Relaxed structures: CdGePAs

In CdGePAs, every As atom was replaced by Sb or Bi. Each began in the structure of CdGePAs, and the atoms and the lattice relaxed within its symmetry.

CdGePSb (I212121), relaxed in PBEsol (VASP):
{"group": "I2_12_12_1", "cell": {"a": 5.906, "b": 6.115, "c": 11.657}, "sites": [["Cd", "4c", 0, 0.25, 0.6031], ["Ge", "4c", 0, 0.25, 0.1146], ["P", "4b", 0.25, 0.4627, 0], ["Sb", "4a", 0.2417, 0, 0.25]]}

CdGePBi (I212121), relaxed in PBEsol (VASP):
{"group": "I2_12_12_1", "cell": {"a": 5.809, "b": 6.248, "c": 12.066}, "sites": [["Bi", "4a", 0.2365, 0, 0.75], ["Cd", "4c", 0, 0.25, 0.5878], ["Ge", "4c", 0, 0.25, 0.1163], ["P", "4b", 0.25, 0.4547, 0]]}

CdGePSb (I212121), held on the lattice of CdGePAs, relaxed in r2SCAN (VASP):
{"group": "I2_12_12_1", "cell": {"a": 5.825, "b": 5.909, "c": 11.081}, "sites": [["Cd", "4c", 0, 0.25, 0.5995], ["Ge", "4c", 0, 0.25, 0.1154], ["P", "4b", 0.25, 0.459, 0], ["Sb", "4a", 0.2426, 0, 0.25]]}

CdGePSb (I212121), held on the lattice of CdGePAs, relaxed in PBEsol (VASP):
{"group": "I2_12_12_1", "cell": {"a": 5.782, "b": 5.87, "c": 11.1}, "sites": [["Cd", "4c", 0, 0.25, 0.598], ["Ge", "4c", 0, 0.25, 0.1164], ["P", "4b", 0.25, 0.4605, 0], ["Sb", "4a", 0.2473, 0, 0.25]]}
